Orthorhombic CuPt3O4 from first principles

This crystal was built from PdO (P42/mmc) by replacing 75% of the Pd by Pt in an ordered pattern, then replacing Pd by Cu.

We optimised the atoms and lattice with plane-wave r2SCAN in VASP, keeping the symmetry. For comparison we relaxed it with PBEsol (VASP) and the machine-learned potential PET-OMat-S.

Computing times, on virtual CPUs of a shared Intel Xeon server
Method | k-points | One run
r2SCAN (VASP) | 8×8×8 | 4.6 min on 12 CPUs
PBEsol (VASP) | 8×8×8 | 3.4 min on 2 CPUs
rSCAN (VASP) | 8×8×8 | 6.1 min on 8 CPUs
HSEsol (VASP) | 5×5×5 | 36 min on 16 CPUs
PET-OMat-S | n/a | under 1 s on 1 CPU
One run is the wall time to compute the 8-atom cell from scratch, at fixed geometry with those k-points, plus any analysis of its bands, orbitals and charges, which differs between methods.

r2SCAN tends to overstate a metal's moments. The density of states is a broadened average over interpolated bands, and can be 20% or more from the value at the Fermi level itself. The spins were started parallel, and another order may lie lower.

The crystal is orthorhombic (Fmmm). Its primitive cell in POSCAR format:
CuPt3O4
1.0
4.3222 -0.0205 0
-0.089 4.3213 0
2.2056 -2.1709 5.3264
O Cu Pt
4 1 3
Direct
0.6217 0.3715 0.7497
0.1285 0.8783 0.7497
0.8715 0.1217 0.2503
0.3783 0.6285 0.2503
0.5 0 0.5
0 0.5 0.5
0.25 0.75 0
0.75 0.25 0

Property | r2SCAN | PBEsol | PET-OMat-S
Formation energy (eV/atom) | −0.567 | −0.460 | n/a
Spin moment per atom (μB) | 0.07 | 0.05 | n/a
Volume per atom (Å³) | 12.43 | 12.20 | 12.69
Bulk modulus (GPa) | n/a | n/a | 161
Density of states at E_F (states/eV per atom) | 0.27 | 0.32 | n/a
Highest phonon at Γ (cm⁻¹) | n/a | n/a | 611

It has no band gap in r2SCAN, and the states at the Fermi level are mainly Pt d and Cu d. In Quantum ESPRESSO, PBEsol gives a density of states at E_F of 0.42 states/eV per atom (while in VASP it gives 0.32 states/eV per atom).

At 0 K, local-orbital PBEsol in the program SIESTA finds no imaginary vibration at the zone centre.